Relaxed structures: Ta2WMo2

Biaxial strain was applied to Ta2WMo2 in the (001) plane. Positive strain is tensile. Indices refer to the conventional cell of the ordered crystal (C2/m). The atoms and the rest of the lattice relaxed, so that the only stress is the imposed one.

Ta2WMo2 (C2/m), +0.5% biaxial strain in the (001) plane, relaxed in PBEsol (VASP):
{"group": "C2/m", "cell": {"a": 13.147, "b": 4.519, "c": 2.769, "beta": 98.13}, "sites": [["Mo", "4i", 0.2007, 0.5, 0.8097], ["Ta", "4i", 0.1016, 0, 0.3987], ["W", "2b", 0, 0.5, 0]]}

Ta2WMo2 (C2/m), +1% biaxial strain in the (001) plane, relaxed in PBEsol (VASP):
{"group": "C2/m", "cell": {"a": 13.212, "b": 4.541, "c": 2.754, "beta": 98.14}, "sites": [["Mo", "4i", 0.2007, 0.5, 0.81], ["Ta", "4i", 0.1016, 0, 0.3986], ["W", "2b", 0, 0.5, 0]]}

Ta2WMo2 (C2/m), +1.5% biaxial strain in the (001) plane, relaxed in PBEsol (VASP):
{"group": "C2/m", "cell": {"a": 13.278, "b": 4.564, "c": 2.741, "beta": 98.17}, "sites": [["Mo", "4i", 0.2007, 0.5, 0.8103], ["Ta", "4i", 0.1016, 0, 0.3986], ["W", "2b", 0, 0.5, 0]]}

Ta2WMo2 (C2/m), +1.5% biaxial strain in the (001) plane, other dimensions held, relaxed in PBEsol (VASP):
{"group": "C2/m", "cell": {"a": 13.278, "b": 4.564, "c": 2.785, "beta": 98.24}, "sites": [["Mo", "4i", 0.2008, 0.5, 0.8103], ["Ta", "4i", 0.1016, 0, 0.3982], ["W", "2b", 0, 0.5, 0]]}
